Tetragonal SrAl2TiO6 from first principles

The starting structure is that of LaAlO3 (I4/mcm), with La replaced by equal parts of Sr and Ti in one ordered arrangement.

Method
PBE: plane-wave DFT (ABINIT), gave the structure
G0W0@PBE: many-body GW (VASP), at the PBE geometry
PBEsol+U: local-orbital DFT (SIESTA; U = 2.5 eV on Ti 3d), relaxed for itself
SevenNet-l3i5: machine-learned potential, relaxed for itself

Computing times, on virtual CPUs of a shared server
Method | k-points | One run
PBE (ABINIT) | 7×7×7 | 2.3 min on 16 CPUs
PBEsol+U (SIESTA) | 7×7×7 | not given
mBJ (VASP) | 7×7×7 | not given
HSE03 (VASP) | 4×4×4 | not given
G0W0@PBE (VASP) | 3×3×3 | not given
SevenNet-l3i5 | n/a | under 1 s on 1 CPU
One run is the wall time to compute the 10-atom cell from scratch, at fixed geometry with those k-points, plus any analysis of its bands, orbitals and charges, which differs between methods.

A machine-learned potential finds that this structure, once disturbed, distorts and gains at least 80 meV per atom. The G0W0@PBE k-mesh misses a band edge, which was reached by a step of 0.08 eV along the PBE bands.

Structure
The crystal is tetragonal (I-42m). Its primitive cell in extended XYZ format, in Å:
10
Lattice="-2.6291 2.6291 3.6686 2.6291 -2.6291 3.6686 2.6291 2.6291 -3.6686" pbc="T T T"
O 1.717 1.717 2.145
O 0.912 0.912 5.814
O 0.912 -0.912 1.524
O -0.912 0.912 1.524
O 0 2.629 0
O 2.629 0 0
Al 0 2.629 1.834
Al 2.629 0 1.834
Ti 0 0 0
Sr 0 0 3.669

Ti has 4 O at 2.00 Å.

Properties
Band gap (eV): PBE gives 1.40, G0W0@PBE gives 2.86, PBEsol+U gives 1.63
Formation energy (eV/atom): PBE gives −2.777, SevenNet-l3i5 gives −2.802
Volume per atom (Å³): PBE gives 10.14, PBEsol+U gives 9.94, SevenNet-l3i5 gives 10.17

In PBE the gap is indirect; the valence edge is mainly O p; the conduction edge is mainly Ti d.

Stability
At 0 K, SevenNet-l3i5 finds it unstable, with imaginary vibration at the zone centre (down to 266i cm⁻¹).